Relaxed structures: V2W2Mo3

Biaxial strain was applied to V2W2Mo3 in the (001) plane. Positive strain is tensile. Indices refer to the conventional cell of the ordered crystal (C2/m). The atoms and the rest of the lattice relaxed, so that the only stress is the imposed one.

V2W2Mo3 (C2/m), relaxed in PBEsol (Quantum ESPRESSO):
{"group": "C2/m", "cell": {"a": 9.266, "b": 4.378, "c": 5.117, "beta": 95.65}, "sites": [["Mo", "2a", 0, 0, 0], ["Mo", "4i", 0.1443, 0, 0.5752], ["V", "4i", 0.2156, 0.5, 0.8563], ["W", "4i", 0.0727, 0.5, 0.2833]]}

V2W2Mo3 (C2/m), -0.75% biaxial strain in the (001) plane, relaxed in r2SCAN (VASP):
{"group": "C2/m", "cell": {"a": 9.262, "b": 4.377, "c": 5.187, "beta": 95.77}, "sites": [["Mo", "2a", 0, 0, 0], ["Mo", "4i", 0.1441, 0, 0.5754], ["V", "4i", 0.2156, 0.5, 0.8565], ["W", "4i", 0.0729, 0.5, 0.2834]]}

V2W2Mo3 (C2/m), -0.75% biaxial strain in the (001) plane, relaxed in PBEsol (Quantum ESPRESSO):
{"group": "C2/m", "cell": {"a": 9.197, "b": 4.345, "c": 5.151, "beta": 95.76}, "sites": [["Mo", "2a", 0, 0, 0], ["Mo", "4i", 0.1442, 0, 0.5753], ["V", "4i", 0.2156, 0.5, 0.8568], ["W", "4i", 0.0726, 0.5, 0.2832]]}

V2W2Mo3 (C2/m), -1.5% biaxial strain in the (001) plane, relaxed in r2SCAN (VASP):
{"group": "C2/m", "cell": {"a": 9.192, "b": 4.344, "c": 5.224, "beta": 95.92}, "sites": [["Mo", "2a", 0, 0, 0], ["Mo", "4i", 0.1439, 0, 0.5755], ["V", "4i", 0.2157, 0.5, 0.8569], ["W", "4i", 0.0727, 0.5, 0.2832]]}

V2W2Mo3 (C2/m), -1.5% biaxial strain in the (001) plane, relaxed in PBEsol (Quantum ESPRESSO):
{"group": "C2/m", "cell": {"a": 9.127, "b": 4.312, "c": 5.186, "beta": 95.87}, "sites": [["Mo", "2a", 0, 0, 0], ["Mo", "4i", 0.1441, 0, 0.5755], ["V", "4i", 0.2157, 0.5, 0.8573], ["W", "4i", 0.0724, 0.5, 0.283]]}

V2W2Mo3 (C2/m), -2.25% biaxial strain in the (001) plane, relaxed in r2SCAN (VASP):
{"group": "C2/m", "cell": {"a": 9.122, "b": 4.311, "c": 5.263, "beta": 96.08}, "sites": [["Mo", "2a", 0, 0, 0], ["Mo", "4i", 0.1439, 0, 0.5756], ["V", "4i", 0.2158, 0.5, 0.8574], ["W", "4i", 0.0726, 0.5, 0.283]]}

V2W2Mo3 (C2/m), -2.25% biaxial strain in the (001) plane, relaxed in PBEsol (Quantum ESPRESSO):
{"group": "C2/m", "cell": {"a": 9.058, "b": 4.279, "c": 5.224, "beta": 95.96}, "sites": [["Mo", "2a", 0, 0, 0], ["Mo", "4i", 0.144, 0, 0.5756], ["V", "4i", 0.2157, 0.5, 0.8578], ["W", "4i", 0.0723, 0.5, 0.2828]]}

V2W2Mo3 (C2/m), -2.25% biaxial strain in the (001) plane, other dimensions held, relaxed in r2SCAN (VASP):
{"group": "C2/m", "cell": {"a": 9.122, "b": 4.311, "c": 5.151, "beta": 95.47}, "sites": [["Mo", "2a", 0, 0, 0], ["Mo", "4i", 0.144, 0, 0.5755], ["V", "4i", 0.2158, 0.5, 0.8569], ["W", "4i", 0.0728, 0.5, 0.2827]]}

V2W2Mo3 (C2/m), -2.25% biaxial strain in the (001) plane, other dimensions held, relaxed in PBEsol (Quantum ESPRESSO):
{"group": "C2/m", "cell": {"a": 9.058, "b": 4.279, "c": 5.116, "beta": 95.52}, "sites": [["Mo", "2a", 0, 0, 0], ["Mo", "4i", 0.1442, 0, 0.5755], ["V", "4i", 0.2158, 0.5, 0.8573], ["W", "4i", 0.0725, 0.5, 0.2826]]}
